Ag2GaBS4 (I-4)

The starting structure is a calculated one from the Alexandria database (agm004786318).

Structure relaxed by HSE06 in a DFT program. Relaxed separately: r2SCAN, the machine-learned potential PET-MAD-S 1.6 and r2SCAN+rVV10.

Computing times, on virtual CPUs of a shared AMD EPYC server
Method | k-points | One run
HSE06 | 6×6×6 | 2.3 min on 4 CPUs
r2SCAN | 6×6×6 | 1.8 min on 1 CPU
r2SCAN+rVV10 | 6×6×6 | 34 s on 1 CPU
HISS | 3×3×3 | 59 s on 1 CPU
PET-MAD-S 1.6 | n/a | under 1 s on 1 CPU
One run is the wall time to compute the 8-atom cell from scratch, at fixed geometry with those k-points, plus any analysis of its bands, orbitals and charges, which differs between methods. Semilocal runs correct the energies, forces and stresses of HISS for a coarse k-mesh, and a single run's time leaves them out.

The formation energy's elemental references include the S8 molecule.

data_Ag2GaBS4
_symmetry_space_group_name_H-M 'I-4'
_symmetry_Int_Tables_number 82
_cell_length_a 5.617
_cell_length_b 5.617
_cell_length_c 9.577
_cell_angle_alpha 90
_cell_angle_beta 90
_cell_angle_gamma 90
loop_
_atom_site_label
_atom_site_fract_x
_atom_site_fract_y
_atom_site_fract_z
B1 0 0.5 0.25
S1 0.1838 0.2809 0.3628
Ga1 0 0 0.5
Ag1 0 0 0
Ag2 0.5 0 0.25

Ga has 4 S at 2.30 Å; Ag has 4 S at 2.53 to 2.61 Å; B has 4 S at 1.94 Å.

At 0 K, PBEsol in a DFT program finds no imaginary vibration at the zone centre.

Property | Method and value
Band gap (eV) | HSE06 gives 2.79, r2SCAN gives 2.11, r2SCAN+rVV10 gives 2.13
Formation energy (eV/atom) | HSE06 gives −0.487, r2SCAN gives −0.502, PET-MAD-S 1.6 gives −0.513, r2SCAN+rVV10 gives −0.540
Volume per atom (Å³) | HSE06 gives 18.88, r2SCAN gives 18.78, PET-MAD-S 1.6 gives 18.83, r2SCAN+rVV10 gives 18.53
Bulk modulus (GPa) | PET-MAD-S 1.6 gives 73
Harmonic-mean electron mass (m_e) | r2SCAN gives 0.217, r2SCAN+rVV10 gives 0.217
Harmonic-mean hole mass (m_e) | r2SCAN gives 0.85, r2SCAN+rVV10 gives 0.83

In HSE06 the gap is indirect.